Relaxed structures: Zr3PtPd2Al3

In Zr3PtPd2Al3, one Pd atom in 6 was replaced by Ni, Cu or Au. All runs used one cell of 27 atoms, in which the atoms and the lattice relaxed.

Zr3PtPd2Al3 (P31m), relaxed in r2SCAN (our DFT code):
{"group": "P31m", "cell": {"a": 6.836, "c": 3.943}, "sites": [["Al", "3c", 0, 0.7533, 0.5], ["Pd", "2b", "1/3", "2/3", 0.4998], ["Pt", "1a", 0, 0, 0.0001], ["Zr", "3c", 0, 0.4133, 0.0001]]}

Zr3PtPd2Al3 (P31m), relaxed in PBEsol (our DFT code):
{"group": "P31m", "cell": {"a": 6.874, "c": 3.832}, "sites": [["Al", "3c", 0, 0.7495, 0.5], ["Pd", "2b", "1/3", "2/3", 0.5002], ["Pt", "1a", 0, 0, 0.0001], ["Zr", "3c", 0, 0.4097, 0.9999]]}

Zr3PtPd2Al3 (P31m), relaxed in SG4 (VASP):
{"group": "P31m", "cell": {"a": 6.862, "c": 3.846}, "sites": [["Al", "3c", 0, 0.2496, 0.5], ["Pd", "2b", "1/3", "2/3", 0.4998], ["Pt", "1a", 0, 0, 0.9999], ["Zr", "3c", 0, 0.5897, 0.0001]]}

Zr3PtPd2Al3 (P31m), relaxed in r2SCAN+rVV10 (our DFT code):
{"group": "P31m", "cell": {"a": 6.799, "c": 3.954}, "sites": [["Al", "3c", 0, 0.7537, 0.5], ["Pd", "2b", "1/3", "2/3", 0.4998], ["Pt", "1a", 0, 0, 0.0001], ["Zr", "3c", 0, 0.4143, 0.0001]]}

Zr3PtPd2Al3 (started in P31m), relaxed in HSE06 (our DFT code) (doubtful: it relaxed to a cell whose proportions differ from the given one's by over 8%):
{"group": "P-62m", "cell": {"a": 7.147, "c": 3.593}, "sites": [["Al", "3f", 0, 0.7432, 0], ["Pd", "2c", "1/3", "2/3", 0], ["Pt", "1b", 0, 0, 0.5], ["Zr", "3g", 0, 0.4014, 0.5]]}

Ni substituting for Pd in Zr3PtPd2Al3 (P31m), 1 in 6, relaxed in r2SCAN (our DFT code):
{"group": "R3", "cell": {"a": 11.856, "c": 11.666}, "sites": [["Al", "9b", 0.1642, 0.4148, 0.4965], ["Al", "9b", 0.1642, 0.4135, 0.1693], ["Al", "9b", 0.1692, 0.4233, 0.834], ["Ni", "3a", 0, 0, 0.1676], ["Pd", "3a", 0, 0, 0.5132], ["Pd", "3a", 0, 0, 0.8198], ["Pd", "9b", 0.0018, 0.6677, 0.8335], ["Pt", "9b", 0.0021, 0.3386, 0.6665], ["Zr", "9b", 0.0553, 0.8679, 0.0012], ["Zr", "9b", 0.0562, 0.8681, 0.3327], ["Zr", "9b", 0.0625, 0.8584, 0.6662]]}

Ni substituting for Pd in Zr3PtPd2Al3 (P31m), 1 in 6, relaxed in PBEsol (our DFT code):
{"group": "R3", "cell": {"a": 11.856, "c": 11.463}, "sites": [["Al", "9b", 0.1663, 0.4162, 0.829], ["Al", "9b", 0.1664, 0.4146, 0.5032], ["Al", "9b", 0.1711, 0.4243, 0.1675], ["Ni", "3a", 0, 0, 0.5007], ["Pd", "3a", 0, 0, 0.1511], ["Pd", "3a", 0, 0, 0.8485], ["Pd", "9b", 0.0018, 0.6678, 0.1668], ["Pt", "9b", 0.0022, 0.3392, 0.9998], ["Zr", "9b", 0.0561, 0.8685, 0.3339], ["Zr", "9b", 0.0569, 0.8687, 0.6668], ["Zr", "9b", 0.0641, 0.8583, 0.9995]]}

Ni substituting for Pd in Zr3PtPd2Al3 (P31m), 1 in 6, relaxed in SG4 (VASP):
{"group": "R3", "cell": {"a": 11.858, "c": 11.469}, "sites": [["Al", "9b", 0.166, 0.416, 0.496], ["Al", "9b", 0.1662, 0.4146, 0.1697], ["Al", "9b", 0.1706, 0.4238, 0.8341], ["Ni", "3a", 0, 0, 0.1674], ["Pd", "3a", 0, 0, 0.5141], ["Pd", "3a", 0, 0, 0.8188], ["Pd", "9b", 0.0018, 0.6677, 0.8334], ["Pt", "9b", 0.002, 0.3388, 0.6665], ["Zr", "9b", 0.0563, 0.8681, 0.0006], ["Zr", "9b", 0.0569, 0.8683, 0.3333], ["Zr", "9b", 0.0638, 0.8587, 0.6662]]}

Ni substituting for Pd in Zr3PtPd2Al3 (P31m), 1 in 6, relaxed in r2SCAN+rVV10 (our DFT code):
{"group": "R3", "cell": {"a": 11.809, "c": 11.672}, "sites": [["Al", "9b", 0.1641, 0.4148, 0.497], ["Al", "9b", 0.1643, 0.4138, 0.1689], ["Al", "9b", 0.1687, 0.4228, 0.8339], ["Ni", "3a", 0, 0, 0.1676], ["Pd", "3a", 0, 0, 0.5118], ["Pd", "3a", 0, 0, 0.8213], ["Pd", "9b", 0.0017, 0.6676, 0.8335], ["Pt", "9b", 0.0017, 0.3378, 0.6665], ["Zr", "9b", 0.0553, 0.8674, 0.0015], ["Zr", "9b", 0.0559, 0.8676, 0.3322], ["Zr", "9b", 0.0613, 0.8583, 0.6663]]}

Ni substituting for Pd in Zr3PtPd2Al3 (P31m), 1 in 6, relaxed in HSE06 (our DFT code):
{"group": "R3", "cell": {"a": 11.928, "c": 11.481}, "sites": [["Al", "9b", 0.1656, 0.4158, 0.8286], ["Al", "9b", 0.1657, 0.4141, 0.5038], ["Al", "9b", 0.171, 0.4245, 0.1673], ["Ni", "3a", 0, 0, 0.501], ["Pd", "3a", 0, 0, 0.1485], ["Pd", "3a", 0, 0, 0.8511], ["Pd", "9b", 0.0022, 0.6677, 0.1668], ["Pt", "9b", 0.0022, 0.3398, 0.9998], ["Zr", "9b", 0.0562, 0.8692, 0.3334], ["Zr", "9b", 0.0565, 0.8693, 0.6672], ["Zr", "9b", 0.0647, 0.8581, 0.9995]]}

Cu substituting for Pd in Zr3PtPd2Al3 (P31m), 1 in 6, relaxed in r2SCAN (our DFT code):
{"group": "R3", "cell": {"a": 11.694, "c": 12.031}, "sites": [["Al", "9b", 0.1634, 0.4137, 0.5004], ["Al", "9b", 0.1636, 0.4142, 0.8326], ["Al", "9b", 0.1658, 0.42, 0.1669], ["Cu", "3a", 0, 0, 0.5003], ["Pd", "3a", 0, 0, 0.1659], ["Pd", "3a", 0, 0, 0.8343], ["Pd", "9b", 0.0019, 0.6672, 0.1667], ["Pt", "9b", 0.0003, 0.3324, 0.3333], ["Zr", "9b", 0.055, 0.8626, 0.3333], ["Zr", "9b", 0.0552, 0.8629, 0.6663], ["Zr", "9b", 0.0568, 0.8615, 0.0003]]}

Cu substituting for Pd in Zr3PtPd2Al3 (P31m), 1 in 6, relaxed in PBEsol (our DFT code):
{"group": "R3", "cell": {"a": 11.67, "c": 11.864}, "sites": [["Al", "9b", 0.1647, 0.4142, 0.1674], ["Al", "9b", 0.1648, 0.4149, 0.499], ["Al", "9b", 0.1673, 0.421, 0.8335], ["Cu", "3a", 0, 0, 0.167], ["Pd", "3a", 0, 0, 0.5016], ["Pd", "3a", 0, 0, 0.8318], ["Pd", "9b", 0.002, 0.6674, 0.8334], ["Pt", "9b", 0.0006, 0.3324, 0], ["Zr", "9b", 0.0555, 0.8627, 0.9995], ["Zr", "9b", 0.0557, 0.8631, 0.3335], ["Zr", "9b", 0.0576, 0.8616, 0.6669]]}

Cu substituting for Pd in Zr3PtPd2Al3 (P31m), 1 in 6, relaxed in SG4 (VASP):
{"group": "R3", "cell": {"a": 11.672, "c": 11.869}, "sites": [["Al", "9b", 0.1644, 0.4142, 0.1673], ["Al", "9b", 0.1645, 0.4149, 0.4991], ["Al", "9b", 0.1668, 0.4204, 0.8335], ["Cu", "3a", 0, 0, 0.167], ["Pd", "3a", 0, 0, 0.5012], ["Pd", "3a", 0, 0, 0.8322], ["Pd", "9b", 0.0019, 0.6673, 0.8334], ["Pt", "9b", 0.0006, 0.3325, 0], ["Zr", "9b", 0.0555, 0.8625, 0.9995], ["Zr", "9b", 0.0557, 0.8628, 0.3335], ["Zr", "9b", 0.0574, 0.8617, 0.6669]]}

Cu substituting for Pd in Zr3PtPd2Al3 (P31m), 1 in 6, relaxed in r2SCAN+rVV10 (our DFT code):
{"group": "R3", "cell": {"a": 11.661, "c": 12.007}, "sites": [["Al", "9b", 0.1635, 0.4138, 0.5004], ["Al", "9b", 0.1636, 0.4143, 0.8326], ["Al", "9b", 0.1659, 0.42, 0.1669], ["Cu", "3a", 0, 0, 0.5003], ["Pd", "3a", 0, 0, 0.1659], ["Pd", "3a", 0, 0, 0.8343], ["Pd", "9b", 0.0018, 0.6672, 0.1667], ["Pt", "9b", 0.0003, 0.3324, 0.3333], ["Zr", "9b", 0.0548, 0.8625, 0.3333], ["Zr", "9b", 0.055, 0.8627, 0.6663], ["Zr", "9b", 0.0565, 0.8614, 0.0003]]}

Cu substituting for Pd in Zr3PtPd2Al3 (P31m), 1 in 6, relaxed in HSE06 (our DFT code):
{"group": "R3", "cell": {"a": 11.734, "c": 11.912}, "sites": [["Al", "9b", 0.1643, 0.4142, 0.5003], ["Al", "9b", 0.1646, 0.4147, 0.8327], ["Al", "9b", 0.1661, 0.4195, 0.1669], ["Cu", "3a", 0, 0, 0.5006], ["Pd", "3a", 0, 0, 0.1674], ["Pd", "3a", 0, 0, 0.8329], ["Pd", "9b", 0.0019, 0.667, 0.1666], ["Pt", "9b", 0, 0.3325, 0.3333], ["Zr", "9b", 0.0563, 0.8627, 0.6668], ["Zr", "9b", 0.0563, 0.8625, 0.3326], ["Zr", "9b", 0.0575, 0.8629, 0.0005]]}

Au substituting for Pd in Zr3PtPd2Al3 (P31m), 1 in 6, relaxed in r2SCAN (our DFT code):
{"group": "R3", "cell": {"a": 11.804, "c": 11.959}, "sites": [["Al", "9b", 0.1639, 0.4143, 0.1677], ["Al", "9b", 0.1639, 0.4144, 0.8331], ["Al", "9b", 0.164, 0.4153, 0.4992], ["Au", "3a", 0, 0, 0.1668], ["Pd", "3a", 0, 0, 0.5034], ["Pd", "3a", 0, 0, 0.8299], ["Pd", "9b", 0.0009, 0.6668, 0.8334], ["Pt", "9b", 0.0001, 0.3346, 0.6666], ["Zr", "9b", 0.0569, 0.8607, 0.9967], ["Zr", "9b", 0.0573, 0.8614, 0.3369], ["Zr", "9b", 0.0582, 0.8612, 0.6664]]}

Au substituting for Pd in Zr3PtPd2Al3 (P31m), 1 in 6, relaxed in PBEsol (our DFT code):
{"group": "R3", "cell": {"a": 11.778, "c": 11.798}, "sites": [["Al", "9b", 0.1652, 0.4147, 0.1679], ["Al", "9b", 0.1654, 0.4153, 0.8331], ["Al", "9b", 0.1654, 0.4161, 0.499], ["Au", "3a", 0, 0, 0.1668], ["Pd", "3a", 0, 0, 0.5043], ["Pd", "3a", 0, 0, 0.8288], ["Pd", "9b", 0.001, 0.6669, 0.8333], ["Pt", "9b", 0.0003, 0.3348, 0.6666], ["Zr", "9b", 0.0575, 0.8611, 0.9963], ["Zr", "9b", 0.058, 0.8619, 0.3374], ["Zr", "9b", 0.0592, 0.8614, 0.6663]]}

Au substituting for Pd in Zr3PtPd2Al3 (P31m), 1 in 6, relaxed in SG4 (VASP):
{"group": "R3", "cell": {"a": 11.779, "c": 11.796}, "sites": [["Al", "9b", 0.1649, 0.4145, 0.1679], ["Al", "9b", 0.1651, 0.4153, 0.8332], ["Al", "9b", 0.1651, 0.4159, 0.4989], ["Au", "3a", 0, 0, 0.1668], ["Pd", "3a", 0, 0, 0.5045], ["Pd", "3a", 0, 0, 0.8286], ["Pd", "9b", 0.0011, 0.6669, 0.8333], ["Pt", "9b", 0.0003, 0.3349, 0.6666], ["Zr", "9b", 0.0574, 0.8612, 0.9964], ["Zr", "9b", 0.0578, 0.8619, 0.3373], ["Zr", "9b", 0.0592, 0.8613, 0.6663]]}

Au substituting for Pd in Zr3PtPd2Al3 (P31m), 1 in 6, relaxed in r2SCAN+rVV10 (our DFT code):
{"group": "R3", "cell": {"a": 11.756, "c": 11.961}, "sites": [["Al", "9b", 0.1638, 0.4142, 0.1665], ["Al", "9b", 0.1639, 0.4144, 0.5008], ["Al", "9b", 0.164, 0.4153, 0.8326], ["Au", "3a", 0, 0, 0.5001], ["Pd", "3a", 0, 0, 0.1639], ["Pd", "3a", 0, 0, 0.8361], ["Pd", "9b", 0.0008, 0.6667, 0.1667], ["Pt", "9b", 0.0002, 0.3344, 0], ["Zr", "9b", 0.0565, 0.8604, 0.3302], ["Zr", "9b", 0.0569, 0.8611, 0.67], ["Zr", "9b", 0.0576, 0.8612, 0.9998]]}

Au substituting for Pd in Zr3PtPd2Al3 (P31m), 1 in 6, relaxed in HSE06 (our DFT code):
{"group": "R3", "cell": {"a": 11.908, "c": 11.712}, "sites": [["Al", "9b", 0.1645, 0.416, 0.4966], ["Al", "9b", 0.1646, 0.4128, 0.1704], ["Al", "9b", 0.1666, 0.4175, 0.8332], ["Au", "3a", 0, 0, 0.1668], ["Pd", "3a", 0, 0, 0.5158], ["Pd", "3a", 0, 0, 0.8167], ["Pd", "9b", 0.0021, 0.6675, 0.8332], ["Pt", "9b", 0.0005, 0.3379, 0.6667], ["Zr", "9b", 0.058, 0.8647, 0.3405], ["Zr", "9b", 0.0583, 0.8643, 0.9937], ["Zr", "9b", 0.0642, 0.8595, 0.6658]]}
